Relaxed structures: Ga2AsP

Biaxial strain was applied to Ga2AsP in the (001) plane. Positive strain is tensile. The atoms and the rest of the lattice relaxed, so that the only stress is the imposed one.

Ga2AsP (P-4m2), -1.5% biaxial strain in the (001) plane, relaxed in PBEsol (VASP):
{"group": "P-4m2", "cell": {"a": 3.864, "c": 5.619}, "sites": [["As", "1a", 0, 0, 0], ["Ga", "2g", 0, 0.5, 0.2591], ["P", "1c", 0.5, 0.5, 0.5]]}

Ga2AsP (P-4m2), -4.5% biaxial strain in the (001) plane, relaxed in PBEsol (VASP):
{"group": "P-4m2", "cell": {"a": 3.746, "c": 5.763}, "sites": [["As", "1a", 0, 0, 0], ["Ga", "2g", 0, 0.5, 0.2591], ["P", "1c", 0.5, 0.5, 0.5]]}

Ga2AsP (P-4m2), -4.5% biaxial strain in the (001) plane, other dimensions held, relaxed in PBEsol (VASP):
{"group": "P-4m2", "cell": {"a": 3.746, "c": 5.545}, "sites": [["As", "1a", 0, 0, 0], ["Ga", "2g", 0, 0.5, 0.2594], ["P", "1c", 0.5, 0.5, 0.5]]}
